Crystal record: Mo5WRe2 (P-4m2)

This crystal was modelled from W3Re (Pm-3n) by replacing 83.3% of the W by Mo in an ordered pattern.

Method
Structure relaxed by PBEsol in the program VASP. Relaxed separately: the machine-learned potential SevenNet-0.

Computing times, on virtual CPUs of a shared server
Method | k-points | One run
PBEsol (VASP) | 8×8×8 | 80 s on 4 CPUs
rSCAN (VASP) | 8×8×8 | 4.8 min on 4 CPUs
SevenNet-0 | n/a | under 1 s on 1 CPU
One run is the wall time to compute the 8-atom cell from scratch, at fixed geometry with those k-points, plus any analysis of its bands, orbitals and charges, which differs between methods.

The density of states is a broadened average over interpolated bands, and can be 20% or more from the value at the Fermi level itself.

Structure
The crystal is tetragonal (P-4m2). Its primitive cell in POSCAR format:
Mo5WRe2
1.0
-4.9626 0 0
0 -4.9626 0
0 0 4.9887
Mo W Re
5 1 2
Direct
0.2499 0 0.4997
0.7501 0 0.4997
0.5 0.2501 0.0003
0.5 0.7499 0.0003
0 0.5 0.75
0 0.5 0.25
0 0 0.0003
0.5 0.5 0.4997

Properties
Method | Formation energy (eV/atom) | Volume per atom (Å³) | Bulk modulus (GPa) | Density of states within 0.4 eV of E_F (states/eV per atom)
PBEsol | 0.008 | 15.36 | n/a | 0.78
SevenNet-0 | −0.115 | 15.87 | 321 | n/a

It has no band gap in PBEsol, and the states at the Fermi level are mainly Mo d and Re d.

Stability
At 0 K, SevenNet-0 finds no imaginary vibration in a supercell of 64 atoms.